Crystal record: KScHfSnO6 (Pm)

KScHfSnO6 was derived from KScTi2O6 (Pmm2; itself made from BaTiO3 by substitution) by replacing Ti by Sn, then replacing 50% of the Sn by Hf in an ordered pattern.

Method
Structure relaxed by PBE in the program VASP. Also run on that structure: G0W0@PBE (VASP). Relaxed separately: the machine-learned potential SevenNet-0.

Computing times, on virtual CPUs of a shared server
Method | k-points | One run
PBE (VASP) | 7×3×5 | not given
rSCAN (GPAW) | 7×3×5 | 5.7 min on 8 CPUs
HSE06 (VASP) | 4×2×3 | not given
G0W0@PBE (VASP) | 3×2×2 | not given
SevenNet-0 | n/a | under 1 s on 1 CPU
One run is the wall time to compute the 10-atom cell from scratch, at fixed geometry with those k-points, plus any analysis of its bands, orbitals and charges, which differs between methods.

A machine-learned potential finds that this structure, once disturbed, distorts and gains at least 61 meV per atom. The G0W0@PBE gap is rough, as its k-mesh is coarse.

Structure
Monoclinic, Pm (No. 6), with a = 5.131 Å, b = 3.522 Å, c = 7.860 Å, β = 90.1°
O 1b (0.048, 1/2, 0.243), 1a (0.030, 0, 0.999), 1a (0.498, 0, 0.168), 1b (0.047, 1/2, 0.757), 1a (0.804, 0, 0.499), 1a (0.480, 0, 0.826)
K 1b (0.377, 1/2, 0.505)
Sc 1b (0.287, 1/2, 0.000)
Hf 1a (0.858, 0, 0.245)
Sn 1a (0.851, 0, 0.758)

K has 4 O at 2.61 to 2.81 Å; Hf has 5 O at 1.94 to 2.13 Å; Sc has 8 O at 2.20 to 2.45 Å.

Properties
Property | Method and value
Band gap (eV) | PBE gives 2.54, G0W0@PBE gives 4.09
Formation energy (eV/atom) | PBE gives −2.551, SevenNet-0 gives −2.590
Volume per atom (Å³) | PBE gives 14.21, SevenNet-0 gives 14.21
Harmonic-mean electron mass (m_e) | PBE gives 0.456
Long-wavelength refractive index | PBE gives 2.05

In PBE the gap is indirect; the valence edge is mainly O p; the conduction edge is mainly Sn s, O p and O s.

Stability
At 0 K, PBE finds it unstable, with imaginary vibration at the zone centre (down to 126i cm⁻¹).